Relaxed structures from a DFT study of Ge on Ba's site in BaTiO3 (P4mm)

They can include metastable forms and reference structures, such as a clean host or a free molecule. Learned potentials proposed many of the starting structures, and made any amorphous part.

A periodic cell (Ba11GeO36Ti12, charge +2), relaxed in r2SCAN:
60
Lattice="-3.972 -7.944 -4.1134 3.972 -7.944 4.1134 -7.944 3.972 4.1134" pbc="T T T"
Ti -5.866 -6.008 -2.204
O -1.955 -11.939 -1.99
O -3.963 -9.961 -1.992
O -5.979 -7.934 -1.993
O -1.945 -7.945 -2.002
O -7.961 -5.924 -1.987
O -3.952 -5.919 -2.007
O -1.94 -3.941 -2.008
Ba -3.975 -7.939 -0.066
Ba -0.031 -11.925 -0.016
Ba -7.947 -3.987 -0.014
Ba -3.996 -3.993 -0.026
Ba -0.031 -3.969 -0.018
O -2.037 -13.853 0.119
O -1.998 -9.919 0.134
O -9.886 -6.015 0.119
O -5.963 -5.979 0.128
O -1.988 -5.975 0.103
O -5.964 -1.972 0.113
O -2.027 -2.023 0.088
O -5.991 -9.961 0.222
Ti -2.053 -5.982 1.923
Ti -10.011 -5.888 1.908
Ti -6.034 -5.939 1.944
Ti -9.955 -2.064 1.909
Ti -5.992 -2.01 1.934
Ti -1.966 -1.943 1.874
Ti 1.888 -10.044 1.992
Ti -1.992 -9.949 1.955
Ti -5.855 -9.817 2.032
Ti 1.866 -5.845 2.005
O -1.964 -11.885 2.118
O -3.99 -9.966 2.129
O 0.026 -9.886 2.103
O -5.996 -7.961 2.143
O -1.995 -7.949 2.125
O -7.918 -5.956 2.122
O -3.963 -5.98 2.091
O 0.021 -6.003 2.117
O -5.957 -3.972 2.08
O -1.965 -3.988 2.085
O -7.922 -1.991 2.115
O -3.97 -1.965 2.082
O -5.994 0.019 2.129
O -6.153 -11.917 2.348
O -7.941 -10.129 2.343
O 2.185 -7.939 2.329
Ba -3.954 -3.954 3.85
Ba -3.945 -7.915 4.104
Ba 0.012 -7.949 4.098
Ba -7.955 -3.969 4.083
Ba -0.027 -3.956 4.095
Ba -3.958 -0.03 4.095
O -5.896 -9.875 4.231
O -5.914 -5.913 4.284
O -2.015 -5.917 4.315
O -5.919 -2.024 4.294
Ti -1.859 -6.063 6.135
O -3.972 -5.761 6.436
Ge -3.974 -3.976 6.859

A periodic cell (Ba11GeO36Ti12), relaxed in r2SCAN:
60
Lattice="-3.972 -7.944 -4.1134 3.972 -7.944 4.1134 -7.944 3.972 4.1134" pbc="T T T"
Ti -5.888 -6.02 -2.184
O -1.952 -11.941 -1.996
O -3.951 -9.964 -1.964
O -5.97 -7.931 -1.964
O -1.941 -7.941 -1.971
O -7.953 -5.937 -1.995
O -3.949 -5.915 -1.972
O -1.943 -3.94 -2.004
Ba -3.976 -7.944 -0.028
Ba -0.012 -7.941 -0.009
Ba -7.955 -3.983 -0.027
Ba -3.978 -3.98 0.002
O -2.005 -13.867 0.13
O -1.982 -9.929 0.136
O -9.892 -5.988 0.123
O -5.955 -5.965 0.137
O -1.976 -5.959 0.125
O -5.947 -1.977 0.124
O -1.999 -2.009 0.117
O -5.955 -9.934 0.155
Ti -9.996 -5.898 1.925
Ti -9.963 -2.047 1.925
Ti -1.965 -1.963 1.924
Ti -2.006 -9.956 1.969
Ti -5.944 -9.914 1.988
Ti -6.005 -5.957 1.969
Ti -2.02 -5.972 1.96
Ti -5.976 -1.994 1.965
O -1.96 -11.892 2.128
O -3.969 -9.946 2.124
O 0.04 -9.898 2.112
O -5.973 -7.963 2.136
O -1.974 -7.942 2.131
O -7.922 -5.957 2.125
O -3.952 -5.967 2.117
O 0.043 -5.992 2.116
O -5.947 -3.97 2.12
O -1.96 -3.976 2.118
O -7.919 -1.987 2.117
O -3.954 -1.973 2.112
O -5.976 0.023 2.128
O -6.041 -11.914 2.193
O -7.925 -10.047 2.192
O 2.148 -7.941 2.226
Ba -3.947 -3.963 4.029
Ba -7.961 -7.974 4.09
Ba -3.948 -7.933 4.099
Ba 0.034 -7.945 4.104
Ba -0.005 -3.973 4.104
Ba -7.96 0.025 4.094
Ba -3.958 -0.006 4.094
O -5.91 -9.895 4.238
O -5.935 -5.942 4.246
O -5.938 -1.998 4.248
O -1.98 -5.947 4.253
Ti -5.999 -6.017 6.09
Ti -1.922 -5.979 6.094
Ti -5.996 -1.929 6.092
O -3.961 -5.809 6.327
Ge -4.043 -4.025 7.413

A periodic cell (Ba11GeO36Ti12, charge +1, atomic moments summing to 0.7 μB), relaxed in r2SCAN:
60
Lattice="-3.972 -7.944 -4.1134 3.972 -7.944 4.1134 -7.944 3.972 4.1134" pbc="T T T"
Ti -5.872 -6.017 -2.201
O -1.947 -11.945 -1.993
O -3.959 -9.963 -1.977
O -5.985 -7.93 -1.978
O -1.947 -7.943 -1.983
O -7.97 -5.919 -1.996
O -3.956 -5.914 -1.99
O -1.939 -3.935 -2.003
Ba -3.976 -7.936 -0.058
Ba -7.972 -3.982 -0.018
Ba -3.99 -3.989 -0.017
O -2.023 -13.86 0.122
O -1.992 -9.926 0.133
O -9.898 -5.997 0.118
O -5.967 -5.972 0.131
O -1.981 -5.966 0.116
O -5.962 -1.974 0.12
O -2.018 -2.018 0.101
O -5.976 -9.945 0.179
Ti -2.042 -5.974 1.945
Ti -10.014 -5.892 1.909
Ti -9.96 -2.056 1.911
Ti -1.969 -1.952 1.894
Ti -1.992 -9.954 1.959
Ti -5.898 -9.86 2.002
Ti -6.029 -5.941 1.956
Ti 1.905 -5.879 1.979
Ti -5.989 -2.006 1.953
O -1.97 -11.886 2.122
O -3.997 -9.967 2.117
O 0.029 -9.887 2.104
O -5.998 -7.972 2.126
O -1.992 -7.949 2.124
O -7.92 -5.957 2.12
O -3.957 -5.977 2.101
O 0.038 -6.007 2.112
O -5.955 -3.97 2.093
O -1.966 -3.982 2.101
O -7.926 -1.985 2.115
O -3.966 -1.966 2.094
O -5.995 0.028 2.116
O -6.158 -11.917 2.269
O -7.938 -10.135 2.267
Ba -3.967 -3.964 3.952
Ba -7.959 -7.971 4.089
Ba -3.966 -7.925 4.097
Ba 0.033 -7.946 4.091
Ba -7.947 -3.97 4.087
Ba -0.015 -3.969 4.085
Ba -7.958 0.021 4.095
Ba -3.98 -0.014 4.092
O -5.912 -9.888 4.233
O -5.933 -5.934 4.256
O -1.996 -5.934 4.273
O -5.931 -2.007 4.257
Ti -6.023 -6.04 6.09
Ti -1.897 -6.026 6.107
O -3.972 -5.755 6.37
O -5.752 -3.968 6.377
Ge -3.979 -3.979 7.123

A periodic cell (Ba11GeO36Ti12, charge +2), relaxed in r2SCAN:
60
Lattice="-3.972 -7.944 -4.1134 3.972 -7.944 4.1134 -7.944 3.972 4.1134" pbc="T T T"
Ti -5.869 -6.04 -2.177
Ti -2.155 -9.865 -2.033
O -8.024 -5.873 -1.969
O -3.964 -5.937 -1.984
O -2.013 -3.974 -2.003
O -5.998 -7.884 -1.922
O -1.954 -7.922 -1.942
O -3.954 -9.895 -1.744
Ba -0.054 -11.918 -0.032
Ba -4.014 -7.92 0.038
Ba -8.059 -3.995 -0.024
Ba -3.978 -3.999 -0.008
O -2.002 -13.861 0.131
O -6.002 -9.978 0.143
O -1.96 -9.922 0.096
O -1.979 -5.974 0.124
O -5.962 -5.93 0.112
O -5.959 -1.994 0.072
O -1.431 -1.731 0.116
Ti -6.06 -5.949 1.935
Ti -10.028 -2.072 1.903
Ti -6.024 -2.052 1.904
Ti -2.088 -9.997 1.991
Ti -6.114 -9.872 2.02
O -7.967 -5.957 2.008
Ti -2.03 -6.042 1.961
O -1.889 -3.901 2.045
O 1.935 -3.925 2.047
O -3.842 -1.995 1.978
Ti -1.934 -1.991 2.047
O -1.945 -11.868 2.117
O -3.985 -10.016 2.094
O -7.94 -9.728 2.09
O -5.932 -7.938 2.107
O -1.989 -7.944 2.123
O 0.114 -6.075 2.104
O -3.919 -5.937 2.108
O -5.949 -3.962 2.082
O -7.896 -1.984 2.067
O -5.889 -0.011 2.101
O 0.105 -9.854 2.151
Ba -3.978 -3.973 4.013
Ba -3.996 -7.978 4.056
Ba 0.13 -7.988 4.071
Ba -7.969 -3.974 4.081
Ba 0.008 -4.003 4.095
Ba -7.94 -0.13 4.101
Ba -3.995 -0.008 4.087
O -5.968 -9.91 4.206
O -1.938 -5.95 4.184
O -5.993 -5.941 4.18
O -6.504 2.244 4.22
O -5.906 -2.056 4.26
Ti -6.034 -6.102 5.986
Ti -1.898 -6.106 5.983
O -3.96 -6.126 6.142
Ti -5.935 -1.938 6.106
O -2.49 -4.021 6.443
O -5.424 -4.012 6.463
Ge -3.963 -4.807 7.399

A periodic cell (Ba11GeO36Ti12), relaxed in r2SCAN:
60
Lattice="-3.972 -7.944 -4.1134 3.972 -7.944 4.1134 -7.944 3.972 4.1134" pbc="T T T"
Ti -5.903 -6.027 -2.215
O -1.97 -11.922 -2.035
O -3.924 -9.939 -1.988
O -5.961 -7.9 -1.985
O -7.944 -5.945 -2.037
O -3.945 -5.909 -2.012
Ba -7.971 -3.982 -0.064
Ba -3.984 -7.945 -0.05
Ba -3.979 -3.975 -0.029
O -2.001 -13.873 0.083
O -5.946 -9.916 0.051
O -1.966 -9.919 0.098
O -9.906 -5.969 0.075
O -1.975 -5.953 0.101
O -5.943 -5.933 0.085
O -5.948 -1.971 0.089
O -1.84 -1.847 0.063
Ti -2.049 -9.975 1.937
Ti -6.013 -5.993 1.923
Ti -2.028 -5.999 1.935
Ti -10.01 -5.902 1.89
Ti -10.006 -2.068 1.862
Ti -6.022 -2.017 1.934
O -5.917 -11.874 2.046
Ti -6.038 -9.992 1.97
O -7.905 -9.891 2.033
O -3.906 -1.957 2.043
Ti -1.996 -1.984 2.015
O -1.964 -11.885 2.085
O -3.937 -9.907 2.079
O 0.045 -9.903 2.094
O -5.931 -7.903 2.081
O -1.962 -7.911 2.097
O 0.051 -5.978 2.091
O -7.911 -5.94 2.074
O -3.93 -5.929 2.086
O -9.877 -3.956 2.108
O -5.931 -3.929 2.088
O -1.95 -3.915 2.058
O -7.92 -1.976 2.067
O -9.899 0.022 2.078
O -5.971 0.042 2.092
O 2.136 -7.946 2.223
Ba -7.966 -7.977 4.032
Ba -3.97 -7.945 4.053
Ba -0.004 -7.942 4.075
Ba -7.955 -3.97 4.064
Ba -3.976 -3.966 4.058
Ba -0.007 -3.971 4.069
Ba -7.953 -0.012 4.071
Ba -3.978 0 4.073
O -5.932 -9.9 4.166
O -5.942 -5.939 4.195
O -2.006 -5.944 4.23
O -5.951 -2.007 4.216
Ti -6.048 -6.056 6.016
Ti -1.929 -5.969 6.081
Ti -5.987 -1.929 6.069
O -3.976 -5.815 6.334
Ge -4.419 -4.415 7.669

A periodic cell (Ba25GeO78Ti26, charge +2), relaxed in r2SCAN:
130
Lattice="11.9159 3.972 0 0 11.9159 -4.1134 3.972 0 12.3402" pbc="T T T"
Ti 1.915 10 -2.203
Ti 9.904 9.999 -2.152
Ti 9.955 13.971 -2.207
Ti 5.919 9.92 -2.148
O 1.987 7.906 -2.003
O 5.973 7.906 -1.997
O 3.998 9.911 -2.001
O 7.976 9.895 -2.004
O 11.931 9.907 -2
O 2.009 11.906 -1.999
O 5.975 11.897 -2.005
O 9.945 11.883 -2.006
O 7.952 13.897 -2.003
O 11.918 13.867 -1.999
Ba 3.976 11.905 -0.054
Ba 3.992 3.981 0.019
Ba 7.95 3.966 0.013
Ba 3.961 7.94 -0.026
Ba 7.933 7.95 -0.006
Ba 11.914 7.929 0.006
Ba 7.957 11.918 -0.035
Ba 11.906 11.906 -0.017
O 2.035 2.023 0.111
O 5.964 1.977 0.111
O 1.988 5.949 0.11
O 5.964 5.956 0.12
O 9.888 5.996 0.114
O 1.97 9.924 0.103
O 5.97 9.916 0.105
O 9.931 9.92 0.114
O 9.938 13.907 0.132
Ti 1.946 1.946 1.91
Ti 9.981 5.916 1.91
Ti 1.968 9.889 1.922
Ti 5.972 9.9 1.932
Ti 5.957 1.977 1.954
Ti 1.998 5.92 1.95
Ti 5.987 5.944 1.962
Ti 9.939 9.901 1.953
Ti 9.934 13.884 1.955
O 3.986 1.972 2.109
O 1.983 3.985 2.108
O 5.959 3.974 2.108
O 9.911 3.969 2.114
O 3.964 5.97 2.115
O 7.932 5.954 2.116
O 11.918 5.981 2.115
O 1.982 7.965 2.116
O 5.961 7.958 2.12
O 9.933 7.956 2.114
O 3.973 9.929 2.086
O 7.935 9.93 2.117
O 11.912 9.936 2.109
O 5.966 11.929 2.09
O 9.922 11.931 2.118
O 11.92 13.911 2.124
Ba 3.97 11.91 3.854
Ba 3.967 3.953 4.062
Ba 7.954 3.967 4.08
Ba 11.906 3.972 4.066
Ba 3.974 7.932 4.065
Ba 7.972 7.921 4.071
Ba 11.915 7.942 4.079
Ba 7.957 11.905 4.066
Ba 11.915 11.897 4.06
O 1.973 1.988 4.226
O 5.969 1.989 4.218
O 5.952 5.957 4.244
O 9.932 9.939 4.246
O 9.938 5.957 4.25
O 13.905 9.933 4.252
O 5.92 9.969 4.295
O 9.932 13.9 4.257
O 13.941 13.944 4.311
Ti 5.973 1.961 6.04
Ti 13.886 5.927 6.042
Ti 5.966 5.887 6.077
Ti 9.932 5.944 6.077
Ti 6.078 9.808 6.117
Ti 9.999 9.923 6.084
Ti 13.943 9.856 6.086
Ti 13.8 13.78 6.126
Ti 9.934 13.893 6.085
O 3.974 2.001 6.202
O 7.933 2.001 6.236
O 5.956 3.978 6.233
O 9.932 3.989 6.24
O 13.892 3.986 6.202
O 3.967 5.956 6.237
O 7.929 5.975 6.23
O 11.922 5.977 6.238
O 5.914 7.965 6.232
O 9.92 7.97 6.234
O 13.898 7.954 6.236
O 7.919 9.979 6.229
O 11.917 9.951 6.23
O 9.948 11.932 6.239
O 13.946 11.946 6.235
O 11.941 13.939 6.232
O 3.971 10.129 6.441
O 5.753 11.901 6.457
Ge 3.978 11.905 6.864
Ba 3.969 3.965 8.197
Ba 7.951 3.978 8.188
Ba 11.909 3.973 8.185
Ba 7.957 7.924 8.225
Ba 11.9 7.946 8.204
Ba 3.971 7.957 8.23
Ba 7.94 11.904 8.24
Ba 11.896 11.893 8.246
O 6 9.877 8.341
O 9.931 9.915 8.347
O 13.909 9.92 8.341
O 13.86 13.853 8.335
O 5.92 1.935 8.419
O 5.954 5.946 8.351
O 9.932 5.944 8.363
O 13.945 5.905 8.415
Ti 6.063 2.09 10.241
Ti 9.857 5.946 10.202
Ti 5.906 6.03 10.194
Ti 13.79 6.058 10.238
O 7.93 1.931 10.346
O 5.919 3.919 10.346
O 7.952 5.924 10.342
O 11.945 5.891 10.346
O 13.953 7.894 10.343
O 9.918 3.941 10.355
O 3.98 1.766 10.561
O 14.117 3.962 10.576

A periodic cell (Ba25GeO78Ti26), relaxed in r2SCAN:
130
Lattice="11.9159 3.972 0 0 11.9159 -4.1134 3.972 0 12.3402" pbc="T T T"
O 5.958 13.886 -4.003
Ti 1.901 9.931 -2.187
Ti 5.905 9.916 -2.151
Ti 9.899 9.949 -2.154
Ti 9.923 13.932 -2.105
O 1.984 7.936 -1.998
O 5.97 7.926 -1.999
O 3.998 9.922 -2.001
O 7.965 9.921 -2
O 11.909 9.915 -2
O 2.018 11.912 -1.968
O 5.975 11.909 -1.999
O 9.938 11.917 -2.035
O 8 13.895 -2.038
O 11.923 13.87 -1.948
Ba 3.953 3.959 -0.022
Ba 7.923 3.957 -0.011
Ba 3.953 7.929 -0.029
Ba 7.924 7.936 -0.019
Ba 11.906 7.903 -0.027
Ba 3.96 11.899 -0.023
Ba 7.935 11.907 -0.025
Ba 11.913 11.889 -0.017
O 2.002 1.996 0.096
O 1.977 5.947 0.12
O 5.95 5.946 0.121
O 9.894 5.971 0.115
O 1.982 9.922 0.137
O 5.951 9.92 0.122
O 9.92 9.922 0.11
O 9.925 13.897 0.095
Ti 1.892 1.894 1.899
Ti 9.952 5.892 1.918
Ti 5.896 1.968 1.953
Ti 1.982 5.897 1.961
Ti 5.966 5.944 1.964
Ti 1.975 9.877 1.965
Ti 5.944 9.913 1.96
Ti 9.92 9.882 1.951
Ti 9.921 13.873 1.958
O 3.992 1.972 2.099
O 1.976 3.972 2.107
O 5.959 3.958 2.115
O 3.956 5.953 2.122
O 7.927 5.95 2.113
O 11.908 5.983 2.139
O 5.946 7.936 2.12
O 1.973 7.95 2.125
O 9.919 7.951 2.11
O 3.966 9.923 2.12
O 7.931 9.924 2.118
O 11.902 9.925 2.117
O 5.946 11.91 2.118
O 9.919 11.927 2.106
O 11.902 13.902 2.115
O 9.905 3.975 2.163
Ba 3.954 3.941 4.078
Ba 7.923 3.966 4.1
Ba 11.91 3.959 4.087
Ba 3.966 7.914 4.087
Ba 7.945 7.928 4.089
Ba 11.903 7.921 4.092
Ba 3.959 11.897 4.089
Ba 7.927 11.903 4.077
Ba 11.882 11.884 4.069
O 5.955 1.974 4.233
O 5.942 5.95 4.241
O 9.919 9.922 4.248
O 13.886 9.918 4.249
O 9.921 13.887 4.237
O 13.901 13.898 4.233
O 1.972 1.973 4.256
O 9.921 5.953 4.255
O 5.919 9.912 4.256
Ti 5.941 1.965 6.077
Ti 5.947 5.937 6.083
Ti 9.918 5.938 6.083
Ti 13.882 5.893 6.08
Ti 6.003 9.916 6.096
Ti 9.953 9.917 6.088
Ti 13.907 9.85 6.088
Ti 13.794 13.789 6.055
Ti 9.835 13.883 6.084
O 3.965 1.98 6.232
O 7.936 1.984 6.218
O 5.941 3.969 6.226
O 9.919 3.968 6.233
O 13.89 3.976 6.241
O 3.951 5.951 6.231
O 7.921 5.959 6.232
O 11.907 5.954 6.244
O 5.911 7.949 6.229
O 9.918 7.944 6.243
O 13.887 7.953 6.243
O 7.917 9.92 6.232
O 11.903 9.934 6.235
O 5.98 11.917 6.195
O 9.929 11.907 6.235
O 13.914 11.933 6.24
O 11.952 13.909 6.237
O 3.958 10.058 6.372
Ge 15.458 15.446 7.683
Ba 7.913 3.949 8.209
Ba 3.965 3.953 8.209
Ba 11.883 3.955 8.205
Ba 3.969 7.926 8.223
Ba 7.927 7.922 8.219
Ba 11.898 7.928 8.219
Ba 7.89 11.895 8.205
Ba 11.895 11.905 8.227
O 5.944 5.945 8.344
O 5.972 9.892 8.342
O 9.927 9.924 8.343
O 13.891 9.919 8.342
O 14.024 14.014 8.325
O 5.949 1.975 8.357
O 9.922 5.94 8.355
O 13.888 5.915 8.376
Ti 5.859 1.916 10.215
Ti 5.927 5.926 10.194
Ti 9.895 5.934 10.196
Ti 13.872 5.992 10.214
O 3.977 2 10.311
O 7.968 1.977 10.341
O 5.959 3.978 10.344
O 9.932 3.957 10.345
O 7.951 5.948 10.341
O 11.934 5.91 10.345
O 13.899 7.915 10.341
O 14.036 3.953 10.485

A periodic cell (Ba25GeO78Ti26, charge +1, atomic moments summing to 0.7 μB), relaxed in r2SCAN:
130
Lattice="11.9159 3.972 0 0 11.9159 -4.1134 3.972 0 12.3402" pbc="T T T"
Ti 1.917 10.005 -2.197
Ti 9.916 9.999 -2.151
Ti 9.963 13.971 -2.204
Ti 5.921 9.931 -2.149
O 0.018 5.942 -1.998
O 1.991 7.915 -2
O 5.978 7.913 -1.995
O 4.001 9.916 -2
O 7.978 9.901 -2.004
O 2.02 11.911 -1.981
O 5.978 11.9 -2.004
O 9.946 11.89 -2.004
O 7.956 13.899 -2.003
O 11.923 13.866 -1.982
Ba 3.987 3.976 0.004
Ba 7.972 3.971 -0.009
Ba 3.968 7.945 -0.024
Ba 7.944 7.948 -0.013
Ba 11.921 7.915 -0.013
Ba 3.976 11.91 -0.04
Ba 7.961 11.92 -0.036
Ba 11.914 11.912 -0.012
O 2.033 2.017 0.116
O 5.966 1.98 0.106
O 1.991 5.948 0.106
O 5.97 5.955 0.111
O 9.901 5.992 0.118
O 1.982 9.928 0.117
O 5.971 9.925 0.11
O 9.939 9.922 0.11
O 9.942 13.907 0.132
Ti 1.947 1.94 1.911
Ti 2 5.919 1.947
Ti 9.99 5.909 1.91
Ti 1.982 9.899 1.94
Ti 5.972 9.906 1.944
Ti 9.943 9.895 1.949
Ti 5.959 1.979 1.951
Ti 5.996 5.944 1.953
Ti 9.938 13.882 1.954
O 3.993 1.976 2.108
O 1.991 3.983 2.111
O 5.965 3.971 2.106
O 9.912 3.973 2.129
O 3.973 5.964 2.109
O 7.94 5.955 2.112
O 11.925 5.986 2.13
O 1.989 7.957 2.113
O 5.967 7.95 2.112
O 9.939 7.957 2.112
O 3.983 9.931 2.096
O 7.947 9.932 2.112
O 11.921 9.936 2.109
O 5.969 11.924 2.097
O 9.93 11.928 2.115
O 11.924 13.909 2.124
Ba 3.977 11.909 3.96
Ba 3.974 3.949 4.063
Ba 7.956 3.963 4.083
Ba 11.916 3.969 4.074
Ba 3.982 7.923 4.063
Ba 7.975 7.922 4.068
Ba 11.921 7.937 4.083
Ba 7.965 11.902 4.067
Ba 11.92 11.895 4.067
O 1.983 1.986 4.24
O 5.97 1.985 4.229
O 5.96 5.955 4.243
O 9.938 9.934 4.248
O 9.94 5.956 4.253
O 5.944 9.949 4.258
O 13.911 9.929 4.25
O 9.936 13.898 4.253
O 13.93 13.922 4.267
Ti 5.97 1.961 6.057
Ti 5.967 5.902 6.076
Ti 9.94 5.941 6.077
Ti 13.899 5.928 6.061
Ti 6.041 9.85 6.091
Ti 9.986 9.924 6.083
Ti 13.936 9.869 6.084
Ti 13.843 13.819 6.097
Ti 9.936 13.894 6.085
O 3.981 1.999 6.215
O 7.942 1.998 6.234
O 5.962 3.983 6.231
O 9.936 3.987 6.24
O 13.902 3.983 6.215
O 3.975 5.957 6.236
O 7.935 5.98 6.231
O 11.923 5.975 6.238
O 5.921 7.977 6.225
O 9.924 7.969 6.237
O 13.906 7.959 6.236
O 7.918 9.981 6.224
O 11.923 9.95 6.232
O 9.951 11.929 6.239
O 13.951 11.95 6.227
O 11.947 13.94 6.222
O 3.976 10.117 6.373
O 5.765 11.904 6.381
Ge 3.98 11.909 7.128
Ba 3.975 3.974 8.205
Ba 7.954 3.98 8.193
Ba 11.912 3.974 8.189
Ba 7.955 7.936 8.22
Ba 11.907 7.946 8.21
Ba 3.973 7.977 8.212
Ba 7.925 11.911 8.222
Ba 11.906 11.907 8.232
O 9.932 9.922 8.345
O 13.912 9.928 8.341
O 13.868 13.864 8.341
O 5.946 1.954 8.377
O 9.935 5.949 8.362
O 13.932 5.928 8.373
O 5.959 5.955 8.351
O 5.999 9.889 8.351
Ti 6.031 2.06 10.212
Ti 5.918 6.031 10.195
Ti 9.875 5.952 10.202
Ti 13.829 6.029 10.21
O 7.929 1.933 10.336
O 5.926 3.917 10.338
O 7.955 5.928 10.342
O 11.954 5.896 10.338
O 13.957 7.893 10.336
O 9.921 3.947 10.352
O 3.984 1.78 10.488
O 14.109 3.963 10.495

A periodic cell (Ba25GeO78Ti26, charge +2), relaxed in r2SCAN:
130
Lattice="11.9159 3.972 0 0 11.9159 -4.1134 3.972 0 12.3402" pbc="T T T"
O 5.97 13.889 -4.025
Ti 5.908 9.918 -2.172
Ti 9.897 9.947 -2.159
O 1.982 7.993 -2.078
O 3.968 9.936 -2.1
O 10.001 11.945 -2.076
O 8.103 13.903 -2.129
O 0.042 5.933 -2.006
O 6.003 7.94 -2.01
O 7.987 9.949 -2.015
Ti 1.848 9.985 -2.049
O 5.99 11.918 -2.017
Ti 9.996 13.96 -2.046
O 2.019 11.942 -1.933
O 11.954 13.903 -1.745
Ba 7.961 11.908 -0.054
Ba 3.977 3.975 -0.012
Ba 8.022 3.96 -0.009
Ba 3.978 7.932 -0.048
Ba 7.951 7.933 -0.035
Ba 11.916 7.953 0.003
Ba 3.984 11.912 -0.032
Ba 11.924 11.871 0.014
O 1.999 2.014 0.117
O 5.99 5.943 0.102
O 1.998 5.971 0.108
O 9.942 5.981 0.118
O 2.03 9.929 0.086
O 5.953 9.925 0.087
O 9.942 9.941 0.095
O 9.92 13.905 0.073
Ti 1.893 1.934 1.922
Ti 5.899 1.97 1.93
Ti 6.008 5.924 1.937
Ti 9.983 5.896 1.916
Ti 1.998 9.884 1.948
Ti 5.973 9.886 1.926
Ti 9.932 9.88 1.941
Ti 9.937 13.88 1.949
Ti 2.008 5.907 1.955
O 4.026 1.987 2.088
O 1.994 3.986 2.107
O 6.003 3.959 2.095
O 3.983 5.948 2.095
O 7.958 5.961 2.099
O 11.931 6.003 2.144
O 5.972 7.946 2.092
O 2.001 7.969 2.108
O 9.947 7.972 2.102
O 3.987 9.935 2.105
O 7.951 9.933 2.083
O 11.919 9.944 2.116
O 5.981 11.926 2.085
O 9.924 11.946 2.102
O 11.92 13.904 2.08
O 9.948 4.006 2.185
Ba 3.994 7.888 4.045
Ba 7.997 7.902 4.049
Ba 3.983 11.913 4.035
Ba 3.982 3.942 4.063
Ba 7.958 3.965 4.085
Ba 11.919 4.014 4.147
Ba 11.917 7.944 4.096
Ba 7.973 11.916 4.056
Ba 11.888 11.878 4.06
O 1.994 1.999 4.245
O 6.002 1.981 4.2
O 5.977 5.946 4.235
O 6.002 9.938 4.203
O 13.91 9.925 4.238
O 13.882 13.909 4.19
O 9.943 5.971 4.265
O 9.904 9.931 4.261
O 9.95 13.887 4.257
Ti 5.974 1.926 6.036
Ti 6.053 9.788 6.004
Ti 13.828 13.765 5.996
Ti 6.001 5.871 6.066
Ti 9.934 5.949 6.092
Ti 13.909 5.911 6.069
Ti 10.009 9.92 6.105
Ti 13.954 9.851 6.073
Ti 9.83 13.866 6.109
O 3.999 1.991 6.215
O 7.947 1.999 6.223
O 5.96 3.978 6.229
O 9.946 3.973 6.234
O 13.906 3.985 6.214
O 7.948 5.942 6.232
O 3.971 5.972 6.214
O 6.016 7.952 6.239
O 9.894 7.963 6.249
O 13.916 7.959 6.242
O 3.984 9.759 6.155
O 11.898 9.913 6.225
O 9.973 11.925 6.249
O 13.864 11.923 6.241
O 11.933 5.98 6.25
O 7.864 10.026 6.29
O 12.026 13.984 6.283
O 5.452 11.867 6.477
Ge 3.979 11.09 7.412
Ba 7.942 3.938 8.217
Ba 3.98 3.955 8.195
Ba 11.893 3.966 8.194
Ba 3.978 7.841 8.228
Ba 7.966 7.913 8.234
Ba 11.924 7.914 8.225
Ba 7.856 11.902 8.235
Ba 11.903 11.902 8.232
O 5.979 5.939 8.348
O 9.946 9.936 8.328
O 13.904 9.913 8.337
O 5.435 10.181 8.345
O 5.963 1.91 8.433
O 9.937 5.945 8.357
O 13.932 5.889 8.406
O 14.465 14.169 8.355
Ti 9.922 5.911 10.205
Ti 5.943 5.965 10.19
Ti 13.947 6.014 10.246
Ti 5.832 2.048 10.266
O 3.982 2.179 10.328
O 11.989 5.848 10.35
O 7.972 5.971 10.345
O 13.885 7.935 10.339
O 7.945 1.886 10.363
O 6.015 3.965 10.353
O 9.916 3.953 10.351
O 14.425 3.924 10.576

A periodic cell (Ba11GeO36Ti12, charge +2), relaxed in r2SCAN:
60
Lattice="-3.972 -7.944 -4.1134 3.972 -7.944 4.1134 -7.944 3.972 4.1134" pbc="T T T"
Ti -5.89 -6.019 -2.179
O -1.945 -7.933 -2.003
O -7.998 -5.889 -1.995
O -3.96 -5.917 -2.007
O -1.97 -3.923 -1.977
O -3.9 -9.937 -1.856
O -5.958 -7.882 -1.859
Ba -0.055 -11.998 -0.051
Ba -3.969 -7.943 -0.002
Ba -8.004 -3.988 -0.016
Ba -3.992 -3.994 -0.019
O -1.338 -1.344 0.039
O -2.061 -13.926 0.145
O -9.966 -6.035 0.123
O -1.981 -5.966 0.087
O -5.957 -5.943 0.121
O -5.971 -1.977 0.081
O -6.025 -10.007 0.203
O -1.956 -9.925 0.161
Ti -2.02 -6.002 1.915
Ti -9.989 -5.891 1.906
Ti -6.045 -5.922 1.942
O -1.913 -3.83 1.927
Ti -10.014 -2.066 1.913
Ti -6.03 -1.983 1.917
O -3.8 -1.921 1.906
Ti -1.855 -1.857 1.904
Ti -1.99 -10 1.974
Ti -5.944 -9.902 2.041
O -1.979 -11.887 2.112
O -4.048 -10.015 2.108
O 0.029 -9.912 2.139
O -9.864 -8.006 2.106
O -6.055 -8.033 2.091
O -1.991 -7.91 2.111
O -7.932 -5.953 2.078
O -3.941 -5.957 2.086
O 0.04 -5.985 2.052
O -5.939 -3.961 2.077
O -7.888 -1.972 2.094
O -5.969 0.03 2.051
Ba -3.934 -3.925 3.876
Ba 0.009 -3.97 4.049
Ba -7.946 0.029 4.047
Ba -3.967 -7.936 4.058
Ba 0.039 -7.934 4.051
O -6.008 -6.014 4.116
Ba -7.955 -3.958 4.06
Ba -3.977 0.004 4.059
O -5.91 -9.867 4.243
O -1.955 -5.87 4.214
O -5.875 -1.968 4.189
Ti -6.066 -6.075 5.912
Ti -6.039 -1.911 6.029
Ti -1.902 -6.021 6.053
O -4.028 -5.848 6.128
O -5.853 -4.023 6.138
O -4.073 -2.364 6.548
O -2.36 -4.074 6.56
Ge -4.225 -4.224 7.031
